Ca3BPO3 (P63/mmc)

Ca3BPO3 was derived from Ba3BPO3 (P63/mmc) by replacing Ba by Ca.

Our DFT code relaxed the cell in PBEsol, with our DFT code's soft PAW datasets, plane waves to 420 eV, Gaussian smearing of 0.02 eV. That geometry also served for the hybrid HSE06 (VASP). A copy was also relaxed with the machine-learned potential SevenNet-0.

Computing times, on virtual CPUs of a shared Intel Xeon (Granite Rapids) server
Method | k-points | One run
PBEsol (our DFT code) | 6×6×2 | 14 s on 1 CPU
HSE06 (VASP) | 3×3×1 | not given
SevenNet-0 | n/a | under 1 s on 1 CPU
One run is the wall time to compute the 16-atom cell from scratch, at fixed geometry with those k-points, plus any analysis of its bands, orbitals and charges, which differs between methods.

The formation energy's elemental references include orthorhombic P.

The crystal is hexagonal (P63/mmc). Its primitive cell in fractional coordinates:
a, b, c = 5.033, 5.033, 11.735 Å; α, β, γ = 90°, 90°, 120°
B 0.3333 0.6667 0.75
B 0.6667 0.3333 0.25
O 0.981 0.4905 0.25
O 0.4905 0.981 0.75
O 0.019 0.5095 0.75
O 0.5095 0.4905 0.25
O 0.5095 0.019 0.25
O 0.4905 0.5095 0.75
P 0 0 0.5
P 0 0 0
Ca 0.6667 0.3333 0.8978
Ca 0 0 0.75
Ca 0 0 0.25
Ca 0.3333 0.6667 0.3978
Ca 0.3333 0.6667 0.1022
Ca 0.6667 0.3333 0.6022

Band gap (eV): PBEsol gives 2.45, HSE06 gives 3.40
Formation energy (eV/atom): PBEsol gives −2.424, SevenNet-0 gives −2.357
Volume per atom (Å³): PBEsol gives 16.09, SevenNet-0 gives 16.74
Bulk modulus (GPa): PBEsol gives 70, SevenNet-0 gives 58
Harmonic-mean electron mass (m_e): PBEsol gives 0.305
Shear modulus (GPa): PBEsol gives 47, SevenNet-0 gives 36
Debye temperature from elasticity (K): PBEsol gives 541, SevenNet-0 gives 479

In PBEsol the gap is nearly direct; the valence edge is mainly P p; the conduction edge is mainly P s and Ca s.

At 0 K, PBEsol finds no imaginary vibration at the zone centre.